Computed properties of Ge6Si3C (Imm2)

The starting structure is that of Ge (Fd-3m), with 3/10 of the Ge replaced by Si and 1/10 of the Ge replaced by C in one ordered arrangement.

We optimised the atoms and lattice with plane-wave r2SCAN in our DFT code, keeping the symmetry. For comparison we relaxed it with PBEsol (our DFT code) and the machine-learned potential PET-MAD-S 1.6.

Computing times, on virtual CPUs of a shared AMD EPYC server
Method | k-points | One run
r2SCAN (our DFT code) | 8×8×8 | 3 min on 1 CPU
r2SCAN (VASP) | 8×8×8 | not given
PBEsol (our DFT code) | 8×8×8 | 99 s on 1 CPU
r2SCAN+SOC (our DFT code) | 8×8×8 | 3.1 min on 2 CPUs
HSE06 (our DFT code) | 8×8×8 | 61 s on 16 CPUs
HSEsol (our DFT code) | 8×8×8 | 75 s on 16 CPUs
PET-MAD-S 1.6 | n/a | under 1 s on 1 CPU
One run is the wall time to compute the 10-atom cell from scratch, at fixed geometry with those k-points, plus any analysis of its bands, orbitals and charges, which differs between methods.

The formation energy's elemental references include diamond-cubic C. The hardness isn't simulated, but is estimated as 0.151 times the shear modulus, by Teter's empirical rule. In tests on known covalent crystals, that was typically within 20% of the measured hardness, and at times 50% off. It leaves out the hardening of real samples by alloying, dopants and other defects.

Property | Method and value
Formation energy (eV/atom) | r2SCAN gives 0.235, PBEsol gives 0.233, PET-MAD-S 1.6 gives 0.226
Volume per atom (Å³) | r2SCAN gives 19.42, PBEsol gives 19.34, PET-MAD-S 1.6 gives 19.38
Bulk modulus (GPa) | PBEsol gives 88, PET-MAD-S 1.6 gives 89
Vickers hardness estimate (GPa) | PBEsol gives 8.1, PET-MAD-S 1.6 gives 8.4

It has no band gap in r2SCAN.

At 0 K, PBEsol finds no imaginary vibration at the zone centre. In r2SCAN it is unstable against its elements.

The crystal is orthorhombic (Imm2). Its primitive cell in extended XYZ format, in Å:
10
Lattice="0 -3.818 0 -3.7738 0 0 1.8869 -1.909 -13.4801" pbc="T T T"
C 0 -1.909 -9.343
Si -1.887 -3.818 -1.316
Si -1.887 -1.909 -2.671
Si -1.887 -1.909 -8.415
Ge -1.887 -1.909 -13.368
Ge 0 -1.909 -4.097
Ge 0 -3.818 -5.559
Ge -1.887 -3.818 -7.031
Ge 0 -3.818 -10.429
Ge -1.887 -3.818 -11.912